Relaxed structures: Al2O3

A uniaxial stress strained Al2O3 along [0001]. Positive strain is tensile. The atoms and the rest of the lattice relaxed, so that the only stress is the imposed one.

Al2O3 (R3m), -2.4% uniaxial strain along [0001], relaxed in PBEsol (Quantum ESPRESSO):
{"group": "R3m", "cell": {"a": 3.026, "c": 16.873}, "sites": [["Al", "3a", 0, 0, 0.1926], ["Al", "3a", 0, 0, 0.6934], ["O", "3a", 0, 0, 0.0285], ["O", "3a", 0, 0, 0.5818], ["O", "3a", 0, 0, 0.8067]]}

Al2O3 (R3m), -1.2% uniaxial strain along [0001], relaxed in PBEsol (Quantum ESPRESSO):
{"group": "R3m", "cell": {"a": 3.019, "c": 17.081}, "sites": [["Al", "3a", 0, 0, 0.3066], ["Al", "3a", 0, 0, 0.8072], ["O", "3a", 0, 0, 0.1935], ["O", "3a", 0, 0, 0.418], ["O", "3a", 0, 0, 0.9717]]}

Al2O3 (R3m), +1.2% uniaxial strain along [0001], relaxed in PBEsol (Quantum ESPRESSO):
{"group": "R3m", "cell": {"a": 3.007, "c": 17.496}, "sites": [["Al", "3a", 0, 0, 0.193], ["Al", "3a", 0, 0, 0.6932], ["O", "3a", 0, 0, 0.0282], ["O", "3a", 0, 0, 0.5822], ["O", "3a", 0, 0, 0.8064]]}

Al2O3 (R3m), +2.4% uniaxial strain along [0001], relaxed in PBEsol (Quantum ESPRESSO):
{"group": "R3m", "cell": {"a": 3.002, "c": 17.703}, "sites": [["Al", "3a", 0, 0, 0.1931], ["Al", "3a", 0, 0, 0.693], ["O", "3a", 0, 0, 0.0282], ["O", "3a", 0, 0, 0.5823], ["O", "3a", 0, 0, 0.8065]]}

Al2O3 (R3m), +2.4% uniaxial strain along [0001], other dimensions held, relaxed in PBEsol (Quantum ESPRESSO):
{"group": "R3m", "cell": {"a": 3.013, "c": 17.703}, "sites": [["Al", "3a", 0, 0, 0.193], ["Al", "3a", 0, 0, 0.693], ["O", "3a", 0, 0, 0.0282], ["O", "3a", 0, 0, 0.5823], ["O", "3a", 0, 0, 0.8065]]}
